Relaxed structures: Ge2COS

Biaxial strain was applied to Ge2COS in the (001) plane. Positive strain is tensile. Indices refer to the conventional cell of the ordered crystal (Cc). The atoms and the rest of the lattice relaxed, so that the only stress is the imposed one.

Ge2COS (Cc), -1.5% biaxial strain in the (001) plane, relaxed in PBE (VASP):
{"group": "Cc", "cell": {"a": 9.617, "b": 6.401, "c": 5.757, "beta": 91.96}, "sites": [["C", "4a", 0.1896, 0.1238, 0.6204], ["Ge", "4a", 0.155, 0.1174, 0.2949], ["Ge", "4a", 0.3247, 0.3044, 0.7426], ["O", "4a", 0.0021, 0.2584, 0.1891], ["S", "4a", 0.3285, 0.3438, 0.1458]]}

Ge2COS (Cc), -0.75% biaxial strain in the (001) plane, relaxed in PBE (VASP):
{"group": "Cc", "cell": {"a": 9.69, "b": 6.45, "c": 5.75, "beta": 92.08}, "sites": [["C", "4a", 0.3084, 0.377, 0.8796], ["Ge", "4a", 0.1749, 0.1954, 0.7576], ["Ge", "4a", 0.3448, 0.3841, 0.2052], ["O", "4a", 0.498, 0.2467, 0.3105], ["S", "4a", 0.1739, 0.1547, 0.3545]]}

Ge2COS (Cc), +0.75% biaxial strain in the (001) plane, relaxed in PBE (VASP):
{"group": "Cc", "cell": {"a": 9.837, "b": 6.547, "c": 5.735, "beta": 92.35}, "sites": [["C", "4a", 0.3044, 0.3784, 0.8796], ["Ge", "4a", 0.1741, 0.1946, 0.7578], ["Ge", "4a", 0.3444, 0.3873, 0.2052], ["O", "4a", 0.4984, 0.2573, 0.3096], ["S", "4a", 0.1788, 0.152, 0.3552]]}

Ge2COS (Cc), +1.5% biaxial strain in the (001) plane, relaxed in PBE (VASP):
{"group": "Cc", "cell": {"a": 9.91, "b": 6.596, "c": 5.727, "beta": 92.49}, "sites": [["C", "4a", 0.1976, 0.1207, 0.6204], ["Ge", "4a", 0.1559, 0.1114, 0.2947], ["Ge", "4a", 0.3263, 0.3055, 0.7421], ["O", "4a", 0.0014, 0.238, 0.1911], ["S", "4a", 0.3188, 0.3495, 0.1444]]}

Ge2COS (Cc), +1.5% biaxial strain in the (001) plane, other dimensions held, relaxed in PBE (VASP):
{"group": "Cc", "cell": {"a": 9.91, "b": 6.596, "c": 5.743, "beta": 92.24}, "sites": [["C", "4a", 0.1979, 0.1203, 0.6201], ["Ge", "4a", 0.1559, 0.1112, 0.2953], ["Ge", "4a", 0.3262, 0.3056, 0.7417], ["O", "4a", 0.0016, 0.2377, 0.1922], ["S", "4a", 0.3184, 0.3497, 0.1434]]}
